Tetragonal YSc2BN4 from first principles

YSc2BN4 was modelled from YSc2AlN4 (I-4m2; itself made from YSc3N4 by substitution) by replacing Al by B.

The geometry is from PBEsol (VASP, 520 eV cutoff) under symmetry constraints. Values from the machine-learned potential PET-OMAD-S follow a separate relaxation.

Computing times, on virtual CPUs of a shared server
Method | k-points | One run
PBEsol (VASP) | 11×11×11 | 3.6 min on 2 CPUs
PET-OMAD-S | n/a | under 1 s on 1 CPU
One run is the wall time to compute the 8-atom cell from scratch, at fixed geometry with those k-points, plus any analysis of its bands, orbitals and charges, which differs between methods.

A machine-learned potential finds that this structure, once disturbed, distorts and gains at least 577 meV per atom. The density of states is a broadened average over interpolated bands, and can be 20% or more from the value at the Fermi level itself. The orbitals' densities at the program's own Fermi level add up to more than the PBEsol density of states. Two such values in three are over 10% too low, and some by half.

Tetragonal, I-4m2 (No. 119), with a = 4.644 Å, c = 8.336 Å
N 4f (0, 1/2, 0.061), 4e (0, 0, 0.259)
B 2c (0, 1/2, 1/4)
Sc 2d (1/2, 0, 1/4), 2b (0, 0, 1/2)
Y 2a (0, 0, 0)

Property | Method and value
Formation energy (eV/atom) | PBEsol gives −0.958, PET-OMAD-S gives −0.970
Volume per atom (Å³) | PBEsol gives 11.24, PET-OMAD-S gives 11.19
Density of states at E_F (states/eV per atom) | PBEsol gives 0.06

It has no band gap in PBEsol, and the states at the Fermi level are mainly N p and Sc d.

At 0 K, PET-OMAD-S finds it unstable, with imaginary vibration at the zone centre (down to 548i cm⁻¹).